Crystal record: BaTi2Mn2O9 (Pmmn)

The starting structure is that of BaTi4O9 (Pmmn), with the Ti on one of its sites replaced by Mn.

VASP relaxed the atoms and the lattice in PBE+U, with PBE PAW potentials (O, Ti_pv, Mn_pv, Ba_sv_GW), a 520 eV cutoff, Gaussian smearing of 0.05 eV, U = 3.9 eV on Mn d and 6×2×4 k-points along the computed cell's own vectors. r2SCAN was run once at that geometry, with no U, from the same starting spins. The spins are collinear and spin–orbit coupling is left out, so no moment has an orbital part. An atom's moment is the part within a sphere round it, so the atoms' moments needn't add up to the cell's. In a test, such moments on V to Ni lay typically 0.2 to 0.4 μB from measured ordered moments. In a test, a search of spin orders like the one below ended with antiparallel spins for three in four known antiferromagnets, and with parallel ones for seven in eight ferromagnets.

Computing times, on virtual CPUs of a shared server
Method | k-points | Work | Runs | Total CPU time
PBE+U (VASP) | 6×2×4 | 1 cell of 28 atoms, relaxed | 4 | 4.5 h
r2SCAN (VASP) | 6×2×4 | 1 cell of 28 atoms, fixed geometry | 1 | 1.9 h
A total includes any relaxation, mostly from another method's geometry, and further runs for band edges, spin states, other properties or references, whose cells and meshes can differ.

The PBE+U formation energy is against the pure elements, each relaxed by the same method but with no U on Mn. It includes the fitted corrections of Wang et al. (2021) that the Materials Project uses: −0.687 eV for each O and −1.668 eV for each Mn. In a test on known compounds, such values lay typically 0.05 eV per atom from measured enthalpies, and over 0.18 in one case of ten. It doesn't show whether the crystal is stable against other compounds.

The crystal is orthorhombic (Pmmn). Its 28-atom cell in extended XYZ format, in Å:
28
Lattice="3.8251 0 0 0 14.4143 0 0 0 6.2363" pbc="T T T"
O 1.913 7.207 4.079
O 0 0 2.158
O 1.913 4.982 2.806
O 0 2.225 3.431
O 1.913 9.432 2.806
O 0 12.19 3.431
O 1.913 5.773 0.326
O 0 1.434 5.91
O 1.913 8.641 0.326
O 0 12.981 5.91
O 0 3.674 0.982
O 1.913 3.533 5.254
O 0 10.74 0.982
O 1.913 10.882 5.254
O 0 5.107 4.66
O 1.913 2.101 1.576
O 0 9.308 4.66
O 1.913 12.314 1.576
Ti 1.913 4.118 1.267
Ti 0 3.089 4.969
Ti 1.913 10.297 1.267
Ti 0 11.325 4.969
Mn 1.913 5.456 4.723
Mn 0 1.751 1.514
Mn 1.913 8.959 4.723
Mn 0 12.663 1.514
Ba 0 7.207 1.981
Ba 1.913 0 4.256

Spin moments in μB, in the same order of atoms:
PBE+U: −0.06 −0.06 −0.03 −0.03 −0.03 −0.03 −0.05 −0.05 −0.05 −0.05 −0.04 −0.04 −0.04 −0.04 −0.06 −0.06 −0.06 −0.06 0.04 0.04 0.04 0.04 3.12 3.12 3.12 3.12 0.00 0.00
r2SCAN: 0.03 0.03 −0.01 −0.01 −0.01 −0.01 0.00 0.00 0.00 0.00 −0.01 −0.01 −0.01 −0.01 0.00 0.00 0.00 0.00 0.04 0.04 0.04 0.04 2.89 2.89 2.89 2.89 0.00 0.00

Property | Method and value
Net spin moment of the 28-atom cell | PBE+U gives 12.00 μB, r2SCAN gives 12.00 μB
Formation energy | PBE+U gives −2.773 eV/atom
Volume | PBE+U gives 12.28 Å³ per atom

In PBE+U the state given has parallel spins, and a gap at the computed k-points. Its spins started with sizes of 0.6 μB on Ti and 5 μB on Mn. The crystal was first relaxed from a start with parallel spins, and two other patterns of signs were then tried at that geometry. The first state is the one given. The nearest other had antiparallel spins that cancel, and lay 3 meV per atom of Mn above it. So small a difference leaves the true order open. The relaxation kept the symmetry of the atoms and their starting spins. Any distortions of under 0.02 Å were then averaged out.